Relaxed structures: MgCdZnO3

In MgCdZnO3, every Mg atom was replaced by Ni, Cu or Sn. Each began in the structure of MgCdZnO3, and the atoms and the lattice relaxed within its symmetry.

MgCdZnO3 (Imm2), relaxed in PBEsol (SIESTA):
{"group": "Imm2", "cell": {"a": 3.354, "b": 3.364, "c": 14.162}, "sites": [["Cd", "2a", 0, 0, 0.9998], ["Mg", "2a", 0, 0, 0.6749], ["O", "2b", 0, 0.5, 0.099], ["O", "2b", 0, 0.5, 0.4008], ["O", "2b", 0, 0.5, 0.75], ["Zn", "2a", 0, 0, 0.3256]]}

NiCdZnO3 (Imm2), spin-polarized, relaxed in PBEsol (SIESTA):
{"group": "Imm2", "cell": {"a": 3.393, "b": 3.455, "c": 13.111}, "sites": [["Cd", "2a", 0, 0, 0.9977], ["Ni", "2a", 0, 0, 0.3258], ["O", "2b", 0, 0.5, 0.1001], ["O", "2b", 0, 0.5, 0.3906], ["O", "2b", 0, 0.5, 0.7559], ["Zn", "2a", 0, 0, 0.6799]]}

SnCdZnO3 (Imm2), unstable to distortion according to a learned potential, relaxed in PBEsol (SIESTA):
{"group": "Imm2", "cell": {"a": 3.564, "b": 3.621, "c": 14.492}, "sites": [["Cd", "2a", 0, 0, 0.0137], ["O", "2b", 0, 0.5, 0.0997], ["O", "2b", 0, 0.5, 0.4221], ["O", "2b", 0, 0.5, 0.7262], ["Sn", "2a", 0, 0, 0.3266], ["Zn", "2a", 0, 0, 0.6617]]}
